Relaxed structures: InAl3O6

In InAl3O6, one Al atom in 12 (site 3 of 3) was replaced by Sn, Ce or Pb. All runs used one cell of 40 atoms, in which the atoms and the lattice relaxed.

Sn substituting for Al (site 3 of 3) in InAl3O6 (R3), 1 in 12, relaxed in PBEsol (VASP):
{"group": "R3", "cell": {"a": 10.078, "c": 13.44}, "sites": [["Al", "3a", 0, 0, 0.646], ["Al", "3a", 0, 0, 0.8509], ["Al", "9b", 0.0004, 0.4987, 0.6435], ["Al", "9b", 0.1676, 0.8323, 0.4857], ["Al", "9b", 0.1706, 0.3432, 0.184], ["In", "3a", 0, 0, 0.3766], ["In", "9b", 0.0071, 0.5067, 0.3666], ["O", "9b", 0.0007, 0.8327, 0.2476], ["O", "9b", 0.0101, 0.3382, 0.5758], ["O", "9b", 0.0122, 0.8429, 0.5766], ["O", "9b", 0.0371, 0.1931, 0.0803], ["O", "9b", 0.038, 0.6798, 0.0859], ["O", "9b", 0.1415, 0.4654, 0.0841], ["O", "9b", 0.1542, 0.0273, 0.7505], ["O", "9b", 0.1617, 0.6716, 0.5776], ["Sn", "3a", 0, 0, 0.1518]]}

Ce substituting for Al (site 3 of 3) in InAl3O6 (R3), 1 in 12, spin-polarized, relaxed in PBEsol (VASP):
{"group": "R3", "cell": {"a": 10.154, "c": 13.509}, "sites": [["Al", "3a", 0, 0, 0.6468], ["Al", "3a", 0, 0, 0.8516], ["Al", "9b", 0.1649, 0.3354, 0.9749], ["Al", "9b", 0.1653, 0.3334, 0.4853], ["Al", "9b", 0.174, 0.8258, 0.1839], ["Ce", "3a", 0, 0, 0.1368], ["In", "3a", 0, 0, 0.3649], ["In", "9b", 0.0104, 0.5096, 0.3648], ["O", "9b", 0.0027, 0.8268, 0.2502], ["O", "9b", 0.008, 0.3353, 0.5748], ["O", "9b", 0.013, 0.8437, 0.5797], ["O", "9b", 0.0339, 0.6784, 0.0902], ["O", "9b", 0.0397, 0.2129, 0.0758], ["O", "9b", 0.1499, 0.4768, 0.0871], ["O", "9b", 0.1539, 0.0261, 0.7525], ["O", "9b", 0.1646, 0.6726, 0.5808]]}

Pb substituting for Al (site 3 of 3) in InAl3O6 (R3), 1 in 12, spin-polarized, relaxed in PBEsol (VASP):
{"group": "R3", "cell": {"a": 10.123, "c": 13.508}, "sites": [["Al", "3a", 0, 0, 0.6464], ["Al", "3a", 0, 0, 0.8518], ["Al", "9b", 0.0003, 0.4992, 0.1517], ["Al", "9b", 0.1643, 0.3342, 0.9749], ["Al", "9b", 0.1726, 0.3459, 0.184], ["In", "3a", 0, 0, 0.362], ["In", "9b", 0.0098, 0.5092, 0.364], ["O", "9b", 0.0036, 0.827, 0.2518], ["O", "9b", 0.0091, 0.3358, 0.5752], ["O", "9b", 0.0126, 0.8431, 0.5793], ["O", "9b", 0.033, 0.6793, 0.09], ["O", "9b", 0.0378, 0.2129, 0.0774], ["O", "9b", 0.1499, 0.4762, 0.0866], ["O", "9b", 0.154, 0.0258, 0.7522], ["O", "9b", 0.1642, 0.6726, 0.5804], ["Pb", "3a", 0, 0, 0.1375]]}
